Relaxed structures: HfSiC2

Biaxial strain was applied to HfSiC2 in the (001) plane. Positive strain is tensile. Indices refer to the conventional cell of the ordered crystal (Cm). The atoms and the rest of the lattice relaxed, so that the only stress is the imposed one.

HfSiC2 (Cm), relaxed in LDA (VASP):
{"group": "Cm", "cell": {"a": 26.85, "b": 3.201, "c": 5.546, "beta": 101.54}, "sites": [["C", "2a", 0.0023, 0, 0.9435], ["C", "2a", 0.0898, 0, 0.3683], ["C", "2a", 0.1004, 0.5, 0.8771], ["C", "2a", 0.2024, 0, 0.1388], ["C", "2a", 0.2075, 0.5, 0.6773], ["C", "2a", 0.3096, 0, 0.5944], ["C", "2a", 0.3101, 0.5, 0.0974], ["C", "2a", 0.4072, 0.5, 0.5244], ["C", "2a", 0.4088, 0, 0.0247], ["C", "2a", 0.4999, 0, 0.4513], ["Hf", "2a", 0.1692, 0, 0.4594], ["Hf", "2a", 0.2659, 0, 0.8891], ["Hf", "2a", 0.267, 0.5, 0.3885], ["Hf", "2a", 0.3688, 0, 0.3193], ["Hf", "2a", 0.3692, 0.5, 0.8229], ["Si", "2a", 0.0706, 0.5, 0.5175], ["Si", "2a", 0.0735, 0, 0.0163], ["Si", "2a", 0.174, 0.5, 0.9586], ["Si", "2a", 0.476, 0.5, 0.5908], ["Si", "2a", 0.4777, 0, 0.0904]]}

HfSiC2 (Cm), -1% biaxial strain in the (001) plane, relaxed in LDA (VASP):
{"group": "Cm", "cell": {"a": 26.582, "b": 3.169, "c": 5.577, "beta": 101.23}, "sites": [["C", "2a", 0.0001, 0.5, 0.5494], ["C", "2a", 0.0913, 0.5, 0.975], ["C", "2a", 0.0929, 0, 0.4752], ["C", "2a", 0.1898, 0, 0.9005], ["C", "2a", 0.1904, 0.5, 0.4034], ["C", "2a", 0.2923, 0, 0.3192], ["C", "2a", 0.2978, 0.5, 0.8581], ["C", "2a", 0.3994, 0, 0.1266], ["C", "2a", 0.4105, 0.5, 0.6369], ["C", "2a", 0.4977, 0.5, 0.0575], ["Hf", "2a", 0.131, 0, 0.1792], ["Hf", "2a", 0.1312, 0.5, 0.6826], ["Hf", "2a", 0.2333, 0, 0.6104], ["Hf", "2a", 0.2343, 0.5, 0.1097], ["Hf", "2a", 0.3309, 0.5, 0.5379], ["Si", "2a", 0.0222, 0.5, 0.9093], ["Si", "2a", 0.0238, 0, 0.4084], ["Si", "2a", 0.3258, 0, 0.0394], ["Si", "2a", 0.4262, 0.5, 0.9862], ["Si", "2a", 0.4292, 0, 0.485]]}

HfSiC2 (Cm), -2% biaxial strain in the (001) plane, relaxed in LDA (VASP):
{"group": "Cm", "cell": {"a": 26.314, "b": 3.137, "c": 5.605, "beta": 100.91}, "sites": [["C", "2a", 0.0002, 0.5, 0.5498], ["C", "2a", 0.0913, 0.5, 0.9748], ["C", "2a", 0.0929, 0, 0.475], ["C", "2a", 0.1896, 0, 0.8988], ["C", "2a", 0.1903, 0.5, 0.4016], ["C", "2a", 0.2921, 0, 0.316], ["C", "2a", 0.2979, 0.5, 0.8553], ["C", "2a", 0.3993, 0, 0.1304], ["C", "2a", 0.4107, 0.5, 0.6422], ["C", "2a", 0.4977, 0.5, 0.0583], ["Hf", "2a", 0.1312, 0, 0.1807], ["Hf", "2a", 0.1313, 0.5, 0.6841], ["Hf", "2a", 0.2335, 0, 0.6095], ["Hf", "2a", 0.2346, 0.5, 0.1086], ["Hf", "2a", 0.331, 0.5, 0.5353], ["Si", "2a", 0.022, 0.5, 0.9087], ["Si", "2a", 0.0237, 0, 0.4072], ["Si", "2a", 0.3256, 0, 0.0376], ["Si", "2a", 0.426, 0.5, 0.9887], ["Si", "2a", 0.429, 0, 0.4875]]}

HfSiC2 (Cm), -3% biaxial strain in the (001) plane, relaxed in LDA (VASP):
{"group": "Cm", "cell": {"a": 26.045, "b": 3.105, "c": 5.63, "beta": 100.57}, "sites": [["C", "2a", 0.0003, 0.5, 0.5498], ["C", "2a", 0.0913, 0.5, 0.9749], ["C", "2a", 0.093, 0, 0.4751], ["C", "2a", 0.1896, 0, 0.8978], ["C", "2a", 0.1903, 0.5, 0.4005], ["C", "2a", 0.2919, 0, 0.3133], ["C", "2a", 0.2981, 0.5, 0.8529], ["C", "2a", 0.3991, 0, 0.1339], ["C", "2a", 0.411, 0.5, 0.6472], ["C", "2a", 0.4977, 0.5, 0.0588], ["Hf", "2a", 0.1312, 0, 0.1815], ["Hf", "2a", 0.1313, 0.5, 0.685], ["Hf", "2a", 0.2337, 0, 0.6089], ["Hf", "2a", 0.2348, 0.5, 0.1078], ["Hf", "2a", 0.3312, 0.5, 0.5329], ["Si", "2a", 0.0218, 0.5, 0.9077], ["Si", "2a", 0.0236, 0, 0.4056], ["Si", "2a", 0.3255, 0, 0.0359], ["Si", "2a", 0.4258, 0.5, 0.9909], ["Si", "2a", 0.4289, 0, 0.4897]]}

HfSiC2 (Cm), -3% biaxial strain in the (001) plane, other dimensions held, relaxed in LDA (VASP):
{"group": "Cm", "cell": {"a": 26.045, "b": 3.105, "c": 5.54, "beta": 101.2}, "sites": [["C", "2a", 0.0003, 0.5, 0.5508], ["C", "2a", 0.091, 0.5, 0.9728], ["C", "2a", 0.0928, 0, 0.4731], ["C", "2a", 0.1893, 0, 0.8974], ["C", "2a", 0.1901, 0.5, 0.4005], ["C", "2a", 0.292, 0, 0.3159], ["C", "2a", 0.2978, 0.5, 0.8546], ["C", "2a", 0.3991, 0, 0.1317], ["C", "2a", 0.4114, 0.5, 0.6438], ["C", "2a", 0.4976, 0.5, 0.0597], ["Hf", "2a", 0.1314, 0, 0.1798], ["Hf", "2a", 0.1314, 0.5, 0.6831], ["Hf", "2a", 0.2341, 0, 0.6102], ["Hf", "2a", 0.2348, 0.5, 0.1085], ["Hf", "2a", 0.3316, 0.5, 0.5356], ["Si", "2a", 0.0216, 0.5, 0.9091], ["Si", "2a", 0.0235, 0, 0.408], ["Si", "2a", 0.3255, 0, 0.0376], ["Si", "2a", 0.4257, 0.5, 0.9902], ["Si", "2a", 0.429, 0, 0.4876]]}
